Relaxed structures: Mg5InAl

In Mg5InAl, every Al atom was replaced by Si, Zn or Ga. Each began in the structure of Mg5InAl, and the atoms and the lattice relaxed within its symmetry.

Mg5InAl (P4/mmm), relaxed in PBEsol (our DFT code):
{"group": "P4/mmm", "cell": {"a": 4.612, "c": 7.593}, "sites": [["Al", "1d", 0.5, 0.5, 0.5], ["In", "1c", 0.5, 0.5, 0], ["Mg", "1a", 0, 0, 0], ["Mg", "4i", 0, 0.5, 0.2848]]}

Mg5InAl (P4/mmm), relaxed in optB86b-vdW (VASP):
{"group": "P4/mmm", "cell": {"a": 4.624, "c": 7.629}, "sites": [["Al", "1d", 0.5, 0.5, 0.5], ["In", "1c", 0.5, 0.5, 0], ["Mg", "1a", 0, 0, 0], ["Mg", "4i", 0, 0.5, 0.2854]]}

Mg5InAl (P4/mmm), relaxed in SCAN+rVV10 (VASP):
{"group": "P4/mmm", "cell": {"a": 4.61, "c": 7.513}, "sites": [["Al", "1d", 0.5, 0.5, 0.5], ["In", "1c", 0.5, 0.5, 0], ["Mg", "1a", 0, 0, 0], ["Mg", "4i", 0, 0.5, 0.2845]]}

Mg5InAl (P4/mmm), relaxed in r2SCAN+D3(BJ) (our DFT code):
{"group": "P4/mmm", "cell": {"a": 4.592, "c": 7.526}, "sites": [["Al", "1d", 0.5, 0.5, 0.5], ["In", "1c", 0.5, 0.5, 0], ["Mg", "1a", 0, 0, 0], ["Mg", "4i", 0, 0.5, 0.2849]]}

Mg5InSi (P4/mmm), relaxed in PBEsol (our DFT code):
{"group": "P4/mmm", "cell": {"a": 4.455, "c": 7.725}, "sites": [["In", "1c", 0.5, 0.5, 0], ["Mg", "1a", 0, 0, 0], ["Mg", "4i", 0, 0.5, 0.2905], ["Si", "1d", 0.5, 0.5, 0.5]]}

Mg5InSi (P4/mmm), relaxed in optB86b-vdW (VASP):
{"group": "P4/mmm", "cell": {"a": 4.458, "c": 7.785}, "sites": [["In", "1c", 0.5, 0.5, 0], ["Mg", "1a", 0, 0, 0], ["Mg", "4i", 0, 0.5, 0.2908], ["Si", "1d", 0.5, 0.5, 0.5]]}

Mg5InSi (P4/mmm), relaxed in SCAN+rVV10 (VASP):
{"group": "P4/mmm", "cell": {"a": 4.448, "c": 7.656}, "sites": [["In", "1c", 0.5, 0.5, 0], ["Mg", "1a", 0, 0, 0], ["Mg", "4i", 0, 0.5, 0.2893], ["Si", "1d", 0.5, 0.5, 0.5]]}

Mg5InSi (P4/mmm), relaxed in r2SCAN+D3(BJ) (our DFT code):
{"group": "P4/mmm", "cell": {"a": 4.445, "c": 7.634}, "sites": [["In", "1c", 0.5, 0.5, 0], ["Mg", "1a", 0, 0, 0], ["Mg", "4i", 0, 0.5, 0.2892], ["Si", "1d", 0.5, 0.5, 0.5]]}

Mg5InZn (P4/mmm), relaxed in PBEsol (our DFT code):
{"group": "P4/mmm", "cell": {"a": 4.519, "c": 7.525}, "sites": [["In", "1c", 0.5, 0.5, 0], ["Mg", "1a", 0, 0, 0], ["Mg", "4i", 0, 0.5, 0.2918], ["Zn", "1d", 0.5, 0.5, 0.5]]}

Mg5InZn (P4/mmm), relaxed in optB86b-vdW (VASP):
{"group": "P4/mmm", "cell": {"a": 4.527, "c": 7.584}, "sites": [["In", "1c", 0.5, 0.5, 0], ["Mg", "1a", 0, 0, 0], ["Mg", "4i", 0, 0.5, 0.2915], ["Zn", "1d", 0.5, 0.5, 0.5]]}

Mg5InZn (P4/mmm), relaxed in SCAN+rVV10 (VASP):
{"group": "P4/mmm", "cell": {"a": 4.48, "c": 7.525}, "sites": [["In", "1c", 0.5, 0.5, 0], ["Mg", "1a", 0, 0, 0], ["Mg", "4i", 0, 0.5, 0.2914], ["Zn", "1d", 0.5, 0.5, 0.5]]}

Mg5InZn (P4/mmm), relaxed in r2SCAN+D3(BJ) (our DFT code):
{"group": "P4/mmm", "cell": {"a": 4.513, "c": 7.415}, "sites": [["In", "1c", 0.5, 0.5, 0], ["Mg", "1a", 0, 0, 0], ["Mg", "4i", 0, 0.5, 0.2914], ["Zn", "1d", 0.5, 0.5, 0.5]]}

Mg5InGa (P4/mmm), relaxed in PBEsol (our DFT code):
{"group": "P4/mmm", "cell": {"a": 4.547, "c": 7.558}, "sites": [["Ga", "1d", 0.5, 0.5, 0.5], ["In", "1c", 0.5, 0.5, 0], ["Mg", "1a", 0, 0, 0], ["Mg", "4i", 0, 0.5, 0.2909]]}

Mg5InGa (P4/mmm), relaxed in optB86b-vdW (VASP):
{"group": "P4/mmm", "cell": {"a": 4.561, "c": 7.587}, "sites": [["Ga", "1d", 0.5, 0.5, 0.5], ["In", "1c", 0.5, 0.5, 0], ["Mg", "1a", 0, 0, 0], ["Mg", "4i", 0, 0.5, 0.2911]]}

Mg5InGa (P4/mmm), relaxed in SCAN+rVV10 (VASP):
{"group": "P4/mmm", "cell": {"a": 4.528, "c": 7.509}, "sites": [["Ga", "1d", 0.5, 0.5, 0.5], ["In", "1c", 0.5, 0.5, 0], ["Mg", "1a", 0, 0, 0], ["Mg", "4i", 0, 0.5, 0.29]]}

Mg5InGa (P4/mmm), relaxed in r2SCAN+D3(BJ) (our DFT code):
{"group": "P4/mmm", "cell": {"a": 4.52, "c": 7.512}, "sites": [["Ga", "1d", 0.5, 0.5, 0.5], ["In", "1c", 0.5, 0.5, 0], ["Mg", "1a", 0, 0, 0], ["Mg", "4i", 0, 0.5, 0.2912]]}
